Relaxed structures: MgRuNiGa

One point defect at a time was put into MgRuNiGa: Ni-on-Mg antisite; Ni-on-Ru antisite. The perfect cell has 32 atoms. Its lattice was held, and the atoms relaxed.

MgRuNiGa (F-43m), relaxed in PBEsol:
{"group": "F-43m", "cell": {"a": 5.945}, "sites": [["Ga", "4b", 0, 0, 0.5], ["Mg", "4a", 0, 0, 0], ["Ni", "4d", 0.25, 0.25, 0.75], ["Ru", "4c", 0.25, 0.25, 0.25]]}

MgRuNiGa (F-43m), relaxed in r2SCAN+rVV10:
{"group": "F-43m", "cell": {"a": 5.941}, "sites": [["Ga", "4b", 0, 0, 0.5], ["Mg", "4a", 0, 0, 0], ["Ni", "4d", 0.25, 0.25, 0.75], ["Ru", "4c", 0.25, 0.25, 0.25]]}

A neutral Ni-on-Mg antisite in MgRuNiGa (F-43m), 32-atom cell, relaxed in r2SCAN:
{"group": "F-43m", "cell": {"a": 11.919}, "sites": [["Ga", "4c", 0.25, 0.25, 0.25], ["Ga", "4d", 0.25, 0.25, 0.75], ["Ga", "24f", 0, 0, 0.2513], ["Mg", "4b", 0, 0, 0.5], ["Mg", "24g", 0.0016, 0.25, 0.75], ["Ni", "4a", 0, 0, 0], ["Ni", "16e", 0.1225, 0.1225, 0.1225], ["Ni", "16e", 0.1258, 0.1258, 0.6258], ["Ru", "16e", 0.1192, 0.1192, 0.8808], ["Ru", "16e", 0.1255, 0.1255, 0.3745]]}

A neutral Ni-on-Mg antisite in MgRuNiGa (F-43m), 32-atom cell, relaxed in PBEsol:
{"group": "F-43m", "cell": {"a": 11.89}, "sites": [["Ga", "4c", 0.25, 0.25, 0.25], ["Ga", "4d", 0.25, 0.25, 0.75], ["Ga", "24f", 0, 0, 0.2512], ["Mg", "4b", 0, 0, 0.5], ["Mg", "24g", 0.0015, 0.25, 0.75], ["Ni", "4a", 0, 0, 0], ["Ni", "16e", 0.1223, 0.1223, 0.1223], ["Ni", "16e", 0.1259, 0.1259, 0.6259], ["Ru", "16e", 0.1193, 0.1193, 0.8807], ["Ru", "16e", 0.1254, 0.1254, 0.3746]]}

A neutral Ni-on-Mg antisite in MgRuNiGa (F-43m), 32-atom cell, relaxed in r2SCAN+rVV10:
{"group": "F-43m", "cell": {"a": 11.882}, "sites": [["Ga", "4c", 0.25, 0.25, 0.25], ["Ga", "4d", 0.25, 0.25, 0.75], ["Ga", "24f", 0, 0, 0.2513], ["Mg", "4b", 0, 0, 0.5], ["Mg", "24g", 0.0016, 0.25, 0.75], ["Ni", "4a", 0, 0, 0], ["Ni", "16e", 0.1226, 0.1226, 0.1226], ["Ni", "16e", 0.1258, 0.1258, 0.6258], ["Ru", "16e", 0.1194, 0.1194, 0.8806], ["Ru", "16e", 0.1255, 0.1255, 0.3745]]}

A neutral Ni-on-Ru antisite in MgRuNiGa (F-43m), 32-atom cell, relaxed in r2SCAN:
{"group": "F-43m", "cell": {"a": 11.919}, "sites": [["Ga", "16e", 0.1253, 0.1253, 0.8747], ["Ga", "16e", 0.1255, 0.1255, 0.3745], ["Mg", "16e", 0.123, 0.123, 0.123], ["Mg", "16e", 0.1251, 0.1251, 0.6251], ["Ni", "4a", 0, 0, 0], ["Ni", "4c", 0.25, 0.25, 0.25], ["Ni", "4d", 0.25, 0.25, 0.75], ["Ni", "24f", 0, 0, 0.2496], ["Ru", "4b", 0, 0, 0.5], ["Ru", "24g", 0.0003, 0.25, 0.25]]}

A neutral Ni-on-Ru antisite in MgRuNiGa (F-43m), 32-atom cell, relaxed in PBEsol:
{"group": "F-43m", "cell": {"a": 11.89}, "sites": [["Ga", "16e", 0.1252, 0.1252, 0.8748], ["Ga", "16e", 0.1255, 0.1255, 0.3745], ["Mg", "16e", 0.1229, 0.1229, 0.1229], ["Mg", "16e", 0.1251, 0.1251, 0.6251], ["Ni", "4a", 0, 0, 0], ["Ni", "4c", 0.25, 0.25, 0.25], ["Ni", "4d", 0.25, 0.25, 0.75], ["Ni", "24f", 0, 0, 0.2499], ["Ru", "4b", 0, 0, 0.5], ["Ru", "24g", 0.0003, 0.25, 0.25]]}

A neutral Ni-on-Ru antisite in MgRuNiGa (F-43m), 32-atom cell, relaxed in r2SCAN+rVV10:
{"group": "F-43m", "cell": {"a": 11.882}, "sites": [["Ga", "16e", 0.1252, 0.1252, 0.8748], ["Ga", "16e", 0.1255, 0.1255, 0.3745], ["Mg", "16e", 0.123, 0.123, 0.123], ["Mg", "16e", 0.1251, 0.1251, 0.6251], ["Ni", "4a", 0, 0, 0], ["Ni", "4c", 0.25, 0.25, 0.25], ["Ni", "4d", 0.25, 0.25, 0.75], ["Ni", "24f", 0, 0, 0.2496], ["Ru", "4b", 0, 0, 0.5], ["Ru", "24g", 0.0003, 0.25, 0.25]]}
